Relaxed structures: YSc3InN5

One point defect at a time was put into YSc3InN5: N vacancy (next to 4 Sc and 2 Y); Sc vacancy (site 1 of 3); Li interstitial. The perfect cell has 30 atoms. Its lattice was held, and the atoms relaxed.

A neutral N vacancy (next to 4 Sc and 2 Y) in YSc3InN5 (Cm), 30-atom cell, relaxed in PBEsol (VASP):
29
Lattice="5.3884 -4.8834 0.0053 5.3884 4.8834 0.0053 -3.9121 0 6.8969" pbc="T T T"
Sc 10.767 0 0.017
N 3.992 -3.245 0.648
N 3.992 3.245 0.648
Y 2.432 -1.651 1.422
Y 7.822 0 1.372
Y 2.432 1.651 1.422
N 6.259 -1.637 2.049
N 6.259 1.637 2.049
N 0.88 0 2.054
Sc 4.905 -3.244 2.754
Sc 4.905 3.244 2.754
Sc 4.963 0 2.906
N 3.531 -1.617 3.472
N -1.878 0 3.467
N 3.531 1.617 3.472
In 1.96 -3.241 4.167
In 1.954 0 4.183
In 1.96 3.241 4.167
N 0.418 -1.617 4.879
N 5.824 0 4.867
N 0.418 1.617 4.879
Sc -1.028 0 5.399
Sc 4.431 -1.645 5.53
Sc 4.431 1.645 5.53
N 2.954 -3.25 6.213
N 2.931 0 6.21
N 2.954 3.25 6.213
Sc 1.514 -1.7 6.837
Sc 1.514 1.7 6.837

A neutral Sc vacancy (site 1 of 3) in YSc3InN5 (Cm), 30-atom cell, spin-polarized, relaxed in PBEsol (VASP):
29
Lattice="5.3884 -4.8834 0.0053 5.3884 4.8834 0.0053 -3.9121 0 6.8969" pbc="T T T"
N 3.964 0 0.621
N 3.908 -3.124 0.718
N 3.908 3.124 0.718
Y 2.367 -1.593 1.383
Y 7.91 0 1.358
Y 2.367 1.593 1.383
N 6.255 -1.628 2.027
N 6.255 1.628 2.027
N 0.921 0 2.292
Sc 4.904 0 2.731
Sc 4.885 -3.246 2.763
Sc 4.885 3.246 2.763
N 3.546 -1.635 3.457
N -1.862 0 3.46
N 3.546 1.635 3.457
In 1.948 -3.29 4.23
In 1.994 0 4.216
In 1.948 3.29 4.23
N 5.767 0 4.703
N 0.43 -1.64 4.893
N 0.43 1.64 4.893
Sc 4.489 -1.599 5.504
Sc -1.024 0 5.51
Sc 4.489 1.599 5.504
N 3.065 -3.13 6.143
N 3.065 3.13 6.143
N 2.977 0 6.206
Sc 1.458 -1.669 6.868
Sc 1.458 1.669 6.868

A neutral Li interstitial in YSc3InN5 (Cm), 30-atom cell, relaxed in PBEsol (VASP):
31
Lattice="5.3884 -4.8834 0.0053 5.3884 4.8834 0.0053 -3.9121 0 6.8969" pbc="T T T"
N 3.924 -3.278 0.645
N 3.952 -0.056 0.633
N 3.952 3.266 0.633
Y 2.367 -1.66 1.399
Y 7.756 -0.013 1.404
Y 2.437 1.605 1.395
N 6.226 -1.678 2.033
N 0.837 0.004 2.028
N 6.184 1.605 2.068
Sc 4.824 -0.182 2.644
Sc 4.824 3.392 2.644
Sc 4.916 -3.278 2.738
N 3.512 -1.644 3.463
N -1.876 -0.029 3.457
N 3.497 1.605 3.492
Li 5.439 1.605 3.807
In 2.238 -3.278 4.224
In 1.926 -0.016 4.172
In 1.926 3.226 4.172
N 0.419 -1.686 4.82
N 5.807 0.013 4.826
N 0.393 1.605 4.857
Sc 4.445 -1.62 5.517
Sc -0.944 -0.054 5.512
Sc 4.243 1.605 5.652
N 2.967 -3.278 6.238
N 2.91 -0.023 6.211
N 2.91 3.233 6.211
Sc 1.422 -1.686 6.831
Sc 6.81 0.013 6.837
Sc 1.4 1.605 6.896
